Relaxed structures: AgAl

Films of AgAl with (10-11) faces were cut to different thicknesses. Each has the bulk's composition, and bare surfaces. Indices refer to the conventional cell of the ordered crystal (R-3m). On the cubic axes of the simpler crystal in which Al and Ag aren't told apart, (10-11) is of the type {533}. The in-plane lattice was held at the bulk's, and all atoms relaxed.

AgAl (R-3m), relaxed in PW91 (SIESTA):
{"group": "R-3m", "cell": {"a": 2.963, "c": 27.036}, "sites": [["Ag", "6c", 0, 0, 0.1224], ["Al", "6c", 0, 0, 0.3751]]}

The (10-11) surface of AgAl (R-3m), 5.1 Å film, relaxed in PBE (VASP):
8
Lattice="2.9594 0 0 -1.4797 9.0264 0 0 0 17.4801" pbc="T T F"
Ag 0 3.022 6.739
Al 1.48 0.845 7.09
Al 1.48 7.709 7.815
Ag 0 5.488 8.188
Ag 1.48 3.053 9.292
Al 0 0.832 9.665
Al 0 7.696 10.39
Ag 1.48 5.519 10.741

The (10-11) surface of AgAl (R-3m), 5.1 Å film, relaxed in PW91 (SIESTA):
8
Lattice="2.9634 0 0 -1.4817 9.0534 0 0 0 17.4801" pbc="T T F"
Ag 0 3.029 6.737
Al 1.482 0.828 7.042
Al 1.482 7.724 7.809
Ag 0 5.486 8.2
Ag 1.482 3.08 9.28
Al 0 0.843 9.671
Al 0 7.739 10.438
Ag 1.482 5.537 10.743

The (10-11) surface of AgAl (R-3m), 7.7 Å film, relaxed in PBE (VASP):
12
Lattice="2.9594 0 0 -1.4797 9.0264 0 0 0 20.0316" pbc="T T F"
Ag 0 3.048 6.651
Al 1.48 0.892 7.189
Al 1.48 7.658 7.849
Ag 0 5.461 8.224
Ag 1.48 3.026 9.151
Al 0 0.801 9.706
Al 0 7.497 10.325
Ag 1.48 5.273 10.88
Ag 0 2.837 11.807
Al 1.48 0.64 12.183
Al 1.48 7.406 12.842
Ag 0 5.251 13.381

The (10-11) surface of AgAl (R-3m), 7.7 Å film, relaxed in PW91 (SIESTA):
12
Lattice="2.9634 0 0 -1.4817 9.0534 0 0 0 20.0316" pbc="T T F"
Ag 0 3.075 6.65
Al 1.482 0.893 7.158
Al 1.482 7.675 7.833
Ag 0 5.465 8.244
Ag 1.482 3.04 9.152
Al 0 0.798 9.705
Al 0 7.525 10.326
Ag 1.482 5.284 10.88
Ag 0 2.858 11.787
Al 1.482 0.648 12.198
Al 1.482 7.431 12.874
Ag 0 5.248 13.382

The (10-11) surface of AgAl (R-3m), 10.2 Å film, relaxed in PBE (VASP):
16
Lattice="2.9594 0 0 -1.4797 9.0264 0 0 0 22.583" pbc="T T F"
Ag 0 3.071 6.634
Al 1.48 0.905 7.196
Al 1.48 7.683 7.879
Ag 0 5.488 8.248
Ag 1.48 3.048 9.107
Al 0 0.799 9.713
Al 0 7.484 10.366
Ag 1.48 5.265 10.914
Ag 0 2.791 11.669
Al 1.48 0.571 12.217
Al 1.48 7.257 12.87
Ag 0 5.008 13.476
Ag 1.48 2.568 14.335
Al 0 0.373 14.704
Al 0 7.151 15.387
Ag 1.48 4.985 15.949

The (10-11) surface of AgAl (R-3m), 10.2 Å film, relaxed in PW91 (SIESTA):
16
Lattice="2.9634 0 0 -1.4817 9.0534 0 0 0 22.583" pbc="T T F"
Ag 0 3.106 6.635
Al 1.482 0.912 7.17
Al 1.482 7.706 7.861
Ag 0 5.495 8.271
Ag 1.482 3.061 9.112
Al 0 0.798 9.709
Al 0 7.509 10.367
Ag 1.482 5.271 10.914
Ag 0 2.809 11.669
Al 1.482 0.571 12.216
Al 1.482 7.282 12.874
Ag 0 5.02 13.471
Ag 1.482 2.585 14.312
Al 0 0.374 14.722
Al 0 7.168 15.413
Ag 1.482 4.974 15.948
